Be3Zn2CdSe3Te3 (Cm)

Be3Zn2CdSe3Te3 was modelled from MgCdSeTe (R3m) by replacing 66.7% of the Cd by Zn in an ordered pattern, then replacing Mg by Be.

VASP relaxed the cell in r2SCAN, with PBE PAW potentials (Be, Zn, Se, Cd, Te), a 450 eV cutoff, Gaussian smearing of 0.02 eV. That geometry also served for the hybrid HSE06 (VASP). A copy was also relaxed with PBEsol (GPAW).

Computing times, on virtual CPUs of a shared Intel Xeon server
Method | k-points | One run
r2SCAN (VASP) | 4×4×4 | not given
r2SCAN (GPAW) | 4×4×4 | 10 min on 4 CPUs
PBEsol (GPAW) | 4×4×4 | 4.5 min on 2 CPUs
TM (VASP) | 4×4×4 | not given
HSE06 (VASP) | 2×2×2 | not given
HSE12s (VASP) | 2×2×2 | not given
One run is the wall time to compute the 12-atom cell from scratch, at fixed geometry with those k-points, plus any analysis of its bands, orbitals and charges, which differs between methods.

Spin-orbit coupling is left out of the properties listed below, though the crystal holds Te.

The crystal is monoclinic (Cm). Its primitive cell in extended XYZ format, in Å:
12
Lattice="2.0214 -1.1671 -6.716 -6.0716 3.5054 -0.0031 6.0753 3.5119 0.0016" pbc="T T T"
Be -4.038 2.361 -6.671
Be 4.03 2.353 -6.665
Be -0.015 2.318 -6.67
Se 2.026 1.181 -0.629
Se 4.043 4.674 -0.629
Se -0.012 4.687 -0.463
Zn 2.032 1.18 -3.082
Zn 4.047 4.669 -3.082
Cd 0.019 4.669 -3.054
Te -3.95 2.405 -4.241
Te 3.974 2.385 -4.238
Te -0.008 2.22 -4.239

Property | r2SCAN | HSE06 | PBEsol
Band gap (eV) | 1.48 | 1.84 | 1.00
Formation energy (eV/atom) | −0.541 | n/a | −0.411
Volume per atom (Å³) | 23.86 | n/a | 23.24
Harmonic-mean electron mass (m_e) | 0.206 | n/a | n/a
Harmonic-mean hole mass (m_e) | 0.29 | n/a | n/a

In r2SCAN the gap is direct; the valence edge is mainly Te p; the conduction edge is mainly Be s and Se s.

At 0 K, the machine-learned potential PET-MAD-S 1.6 finds no imaginary vibration at the zone centre.